Relaxed structures: BaI2

The crystal structure of BaI2 was changed from Pnma to octahedral (1T) or P-62m. The composition was held, and the atoms and the lattice relaxed within each structure's symmetry.

BaI2 (Pnma), relaxed in PBE+D3(BJ) (Quantum ESPRESSO):
{"group": "Pnma", "cell": {"a": 8.821, "b": 5.277, "c": 10.652}, "sites": [["Ba", "4c", 0.2472, 0.25, 0.8807], ["I", "4c", 0.0267, 0.25, 0.1686], ["I", "4c", 0.1437, 0.25, 0.5699]]}

BaI2 (Pnma), relaxed in PBEsol+D3(BJ) (GPAW):
{"group": "Pnma", "cell": {"a": 8.618, "b": 5.124, "c": 10.472}, "sites": [["Ba", "4c", 0.2492, 0.25, 0.8753], ["I", "4c", 0.0304, 0.25, 0.1702], ["I", "4c", 0.1445, 0.25, 0.567]]}

BaI2 (P-3m1), relaxed in PBE+D3(BJ) (Quantum ESPRESSO):
{"group": "P-3m1", "cell": {"a": 5.114, "c": 6.658}, "sites": [["Ba", "1a", 0, 0, 0], ["I", "2d", "1/3", "2/3", 0.2667]]}

BaI2 (P-3m1), relaxed in PBEsol+D3(BJ) (GPAW):
{"group": "P-3m1", "cell": {"a": 5.008, "c": 6.472}, "sites": [["Ba", "1a", 0, 0, 0], ["I", "2d", "1/3", "2/3", 0.2738]]}

BaI2 (P-62m), relaxed in PBE+D3(BJ) (Quantum ESPRESSO):
{"group": "P-62m", "cell": {"a": 9.116, "c": 5.123}, "sites": [["Ba", "1b", 0, 0, 0.5], ["Ba", "2c", "1/3", "2/3", 0], ["I", "3f", 0, 0.2571, 0], ["I", "3g", 0, 0.5929, 0.5]]}

BaI2 (P-62m), relaxed in PBEsol+D3(BJ) (GPAW):
{"group": "P-62m", "cell": {"a": 8.949, "c": 4.973}, "sites": [["Ba", "1b", 0, 0, 0.5], ["Ba", "2c", "1/3", "2/3", 0], ["I", "3f", 0, 0.2575, 0], ["I", "3g", 0, 0.5937, 0.5]]}
